Relaxed structures: K2PtCl4

The amount of Sb in K2PtCl4 was varied, by putting it in place of one Pt atom in cells of 42 and 28 atoms. In each cell the atoms and the lattice relaxed.

K2PtCl4 (P4/mmm), relaxed in PBE (VASP):
{"group": "P4/mmm", "cell": {"a": 7.115, "c": 4.265}, "sites": [["Cl", "4j", 0.2309, 0.2309, 0], ["K", "2e", 0, 0.5, 0.5], ["Pt", "1a", 0, 0, 0]]}

Sb substituting for Pt in K2PtCl4 (P4/mmm), 16.7% Sb, spin-polarized, relaxed in PBE (VASP):
{"group": "I4mm", "cell": {"a": 10.194, "c": 25.284}, "sites": [["Cl", "8d", 0, 0.2274, 0.4997], ["Cl", "8d", 0, 0.228, 0.3315], ["Cl", "8d", 0, 0.228, 0.6679], ["Cl", "8d", 0, 0.2281, 0.8353], ["Cl", "8d", 0, 0.2281, 0.1641], ["Cl", "8d", 0, 0.261, 0.9997], ["K", "8c", 0.2455, 0.2455, 0.417], ["K", "8c", 0.2456, 0.2456, 0.5824], ["K", "8c", 0.25, 0.25, 0.7497], ["Pt", "2a", 0, 0, 0.1633], ["Pt", "2a", 0, 0, 0.3314], ["Pt", "2a", 0, 0, 0.4997], ["Pt", "2a", 0, 0, 0.668], ["Pt", "2a", 0, 0, 0.8362], ["Sb", "2a", 0, 0, 0.9996]]}

Sb substituting for Pt in K2PtCl4 (P4/mmm), 25% Sb, spin-polarized, relaxed in PBE (VASP):
{"group": "I4mm", "cell": {"a": 10.314, "c": 16.519}, "sites": [["Cl", "8d", 0, 0.2251, 0.4952], ["Cl", "8d", 0, 0.2253, 0.7557], ["Cl", "8d", 0, 0.2387, 0.2364], ["Cl", "8d", 0, 0.2446, 0.0065], ["K", "8c", 0.2372, 0.2372, 0.6262], ["K", "8c", 0.2451, 0.2451, 0.3716], ["Pt", "2a", 0, 0, 0.2147], ["Pt", "2a", 0, 0, 0.495], ["Pt", "2a", 0, 0, 0.7559], ["Sb", "2a", 0, 0, 0.0569]]}
